Relaxed structures: PbTiF6

A uniaxial stress strained PbTiF6 along [001]. Positive strain is tensile. Indices refer to the conventional cell of the ordered crystal (Fm-3m). The atoms and the rest of the lattice relaxed, so that the only stress is the imposed one.

PbTiF6 (Fm-3m), relaxed in r2SCAN:
{"group": "Fm-3m", "cell": {"a": 8.648}, "sites": [["F", "24e", 0, 0, 0.2835], ["Pb", "4a", 0, 0, 0], ["Ti", "4b", 0, 0, 0.5]]}

PbTiF6 (Fm-3m), relaxed in PBEsol:
{"group": "Fm-3m", "cell": {"a": 8.625}, "sites": [["F", "24e", 0, 0, 0.283], ["Pb", "4a", 0, 0, 0], ["Ti", "4b", 0, 0, 0.5]]}

PbTiF6 (Fm-3m), -3% uniaxial strain along [001], relaxed in r2SCAN:
{"group": "I4/mmm", "cell": {"a": 6.133, "c": 8.388}, "sites": [["F", "4e", 0, 0, 0.2794], ["F", "8h", 0.2159, 0.2159, 0.5], ["Pb", "2a", 0, 0, 0], ["Ti", "2b", 0, 0, 0.5]]}

PbTiF6 (Fm-3m), -3% uniaxial strain along [001], relaxed in PBEsol:
{"group": "I4/mmm", "cell": {"a": 6.117, "c": 8.367}, "sites": [["F", "4e", 0, 0, 0.2789], ["F", "8h", 0.2163, 0.2163, 0.5], ["Pb", "2a", 0, 0, 0], ["Ti", "2b", 0, 0, 0.5]]}

PbTiF6 (Fm-3m), -1.5% uniaxial strain along [001], relaxed in r2SCAN:
{"group": "I4/mmm", "cell": {"a": 6.124, "c": 8.518}, "sites": [["F", "4e", 0, 0, 0.2813], ["F", "8h", 0.2162, 0.2162, 0.5], ["Pb", "2a", 0, 0, 0], ["Ti", "2b", 0, 0, 0.5]]}

PbTiF6 (Fm-3m), -1.5% uniaxial strain along [001], relaxed in PBEsol:
{"group": "I4/mmm", "cell": {"a": 6.108, "c": 8.496}, "sites": [["F", "4e", 0, 0, 0.2808], ["F", "8h", 0.2166, 0.2166, 0.5], ["Pb", "2a", 0, 0, 0], ["Ti", "2b", 0, 0, 0.5]]}

PbTiF6 (Fm-3m), +1.5% uniaxial strain along [001], relaxed in r2SCAN:
{"group": "I4/mmm", "cell": {"a": 6.106, "c": 8.777}, "sites": [["F", "4e", 0, 0, 0.2859], ["F", "8h", 0.2169, 0.2169, 0.5], ["Pb", "2a", 0, 0, 0], ["Ti", "2b", 0, 0, 0.5]]}

PbTiF6 (Fm-3m), +3% uniaxial strain along [001], relaxed in r2SCAN:
{"group": "I4/mmm", "cell": {"a": 6.098, "c": 8.907}, "sites": [["F", "4e", 0, 0, 0.2886], ["F", "8h", 0.2174, 0.2174, 0.5], ["Pb", "2a", 0, 0, 0], ["Ti", "2b", 0, 0, 0.5]]}

PbTiF6 (Fm-3m), +3% uniaxial strain along [001], relaxed in PBEsol:
{"group": "I4/mmm", "cell": {"a": 6.082, "c": 8.884}, "sites": [["F", "4e", 0, 0, 0.2882], ["F", "8h", 0.2179, 0.2179, 0.5], ["Pb", "2a", 0, 0, 0], ["Ti", "2b", 0, 0, 0.5]]}

PbTiF6 (Fm-3m), +3% uniaxial strain along [001], other dimensions held, relaxed in r2SCAN:
{"group": "I4/mmm", "cell": {"a": 6.115, "c": 8.907}, "sites": [["F", "4e", 0, 0, 0.2886], ["F", "8h", 0.217, 0.217, 0.5], ["Pb", "2a", 0, 0, 0], ["Ti", "2b", 0, 0, 0.5]]}

PbTiF6 (Fm-3m), +3% uniaxial strain along [001], other dimensions held, relaxed in PBEsol:
{"group": "I4/mmm", "cell": {"a": 6.099, "c": 8.884}, "sites": [["F", "4e", 0, 0, 0.2882], ["F", "8h", 0.2175, 0.2175, 0.5], ["Pb", "2a", 0, 0, 0], ["Ti", "2b", 0, 0, 0.5]]}
